Crystal record: MgCd2ZnO4 (Cm)

MgCd2ZnO4 was derived from MgCd2ZnS4 (Cm; itself made from CdZnS2 by substitution) by replacing S by O.

PBEsol: plane-wave DFT (VASP), gave the structure
MACE-MPA-0+D3(BJ): machine-learned potential, relaxed for itself

Computing times, on virtual CPUs of a shared server
Method | k-points | One run
PBEsol (VASP) | 8×5×8 | 5.2 min on 1 CPU
MACE-MPA-0+D3(BJ) | n/a | under 1 s on 1 CPU
One run is the wall time to compute the 8-atom cell from scratch, at fixed geometry with those k-points, plus any analysis of its bands, orbitals and charges, which differs between methods.

data_MgCd2ZnO4
_symmetry_space_group_name_H-M 'Cm'
_symmetry_Int_Tables_number 8
_cell_length_a 12.687
_cell_length_b 3.394
_cell_length_c 5.849
_cell_angle_alpha 90
_cell_angle_beta 117.4
_cell_angle_gamma 90
loop_
_atom_site_label
_atom_site_fract_x
_atom_site_fract_y
_atom_site_fract_z
Mg1 0.5001 0 0.5033
O1 0.4506 0 0.1182
O2 0.1721 0 0.1712
O3 0.9486 0 0.614
O4 0.6727 0 0.6746
Zn1 0.999 0 0.9967
Cd1 0.2558 0 0.9205
Cd2 0.7531 0 0.4203

Mg has 4 O at 1.94 to 2.04 Å; Zn has 4 O at 1.95 to 2.04 Å; Cd has 4 O at 2.16 to 2.20 Å.

Band gap (eV): PBEsol gives 0.38
Formation energy (eV/atom): PBEsol gives −1.517, MACE-MPA-0+D3(BJ) gives −1.639
Volume per atom (Å³): PBEsol gives 13.98, MACE-MPA-0+D3(BJ) gives 14.18
Bulk modulus (GPa): MACE-MPA-0+D3(BJ) gives 103
Harmonic-mean electron mass (m_e): PBEsol gives 0.111
Harmonic-mean hole mass (m_e): PBEsol gives 0.34

In PBEsol the gap is direct; the valence edge is mainly O p; the conduction edge is mainly O s and Cd s.

At 0 K, MACE-MPA-0+D3(BJ) finds no imaginary vibration in a supercell of 16 atoms.